Relaxed structures: SnO

In SnO, every Sn atom was replaced by Ni or Cu. Each began in the structure of SnO, and the atoms and the lattice relaxed within its symmetry.

SnO (Pca21), relaxed in rev-vdW-DF2 (VASP):
{"group": "Pca2_1", "cell": {"a": 5.392, "b": 5.672, "c": 5.098}, "sites": [["O", "4a", 0.1207, 0.1079, 0.3737], ["Sn", "4a", 0.0197, 0.23, 0.9922]]}

NiO (Fm-3m), spin-polarized, relaxed in rev-vdW-DF2 (VASP):
{"group": "Fm-3m", "cell": {"a": 4.165}, "sites": [["Ni", "4b", 0, 0, 0.5], ["O", "4a", 0, 0, 0]]}

NiO (Pca21), held on the lattice of SnO, relaxed in rev-vdW-DF2 (VASP):
{"group": "Pca2_1", "cell": {"a": 5.393, "b": 5.672, "c": 5.098}, "sites": [["Ni", "4a", 0.0686, 0.0279, 0.0257], ["O", "4a", 0.1556, 0.1408, 0.3402]]}
